Computed properties of TiMoAuAl (Pmmm)

The starting structure is a calculated one from the Alexandria database (agm005213854).

Method
Structure relaxed by r2SCAN in our DFT code. Relaxed separately: PBEsol (our DFT code).

Computing times, on virtual CPUs of a shared Intel Xeon server
Method | k-points | One run
r2SCAN (our DFT code) | 11×9×9 | 57 s on 1 CPU
PBEsol (our DFT code) | 11×9×9 | 47 s on 1 CPU
rSCAN (GPAW) | 11×9×9 | not given
HSE06 (our DFT code) | 9×7×7 | 61 s on 2 CPUs
One run is the wall time to compute the 4-atom cell from scratch, at fixed geometry with those k-points, plus any analysis of its bands, orbitals and charges, which differs between methods.

The plasma energy is the unscreened one, from the bands' slopes on the Fermi surface, which was sampled on a fine grid of its own, and not on the k-mesh. It is not the plasmon's energy, which is shifted by transitions between bands. Among metals that have been measured, Drude fits to optical data mostly come within 10% of such values for simple and noble metals. They are up to about 40% lower for transition metals and their compounds, and lower still for strongly correlated ones. The mean over directions is a root mean square. Spin-orbit coupling can matter with Au: in tests on metals with 5d elements, it lowered the plasma energy by 5% typically and 17% at most. The resistivity is only the part that phonons cause in a perfect, ordered crystal, by the Boltzmann equation with harmonic phonons and no thermal expansion. In tests, half of 74 compounds measured 1.1 to 2 times r2SCAN's value, or 1.2 to 2.1 times PBEsol's, in part from their defects. A quarter measured more, carbides often several times as much, and a few about a third less than was computed. Spin-orbit coupling is left out, and can matter with Au: in tests with Ta, W, Re, Ir and Pt, leaving it out put the resistivity 4 to 36% low. The mean over directions is the inverse of the mean conductivity, and is near a polycrystal's value.

Properties
Method | Formation energy (eV/atom) | Volume per atom (Å³) | Resistivity from phonons at 300 K (mean over directions), in μΩ cm | Drude plasma energy (mean over directions), in eV
r2SCAN | −0.412 | 15.57 | 26.2 | 3.88
PBEsol | −0.403 | 15.31 | 26.4 | 3.90

It has no band gap in r2SCAN, and the states at the Fermi level are mainly Mo d and Ti d. It has none in HSE06 either. The force field EAM has no result, as it relaxes the crystal to another structure.

Stability
At 0 K, r2SCAN finds no imaginary vibration in a supercell of 144 atoms.

Structure
The crystal is orthorhombic (Pmmm). Its primitive cell in POSCAR format:
TiMoAuAl
1.0
3.429 0 0
0 4.1017 0
0 0 4.4283
Al Ti Mo Au
1 1 1 1
Direct
0 0.5 0.5
0 0 0
0.5 0.5 0
0.5 0 0.5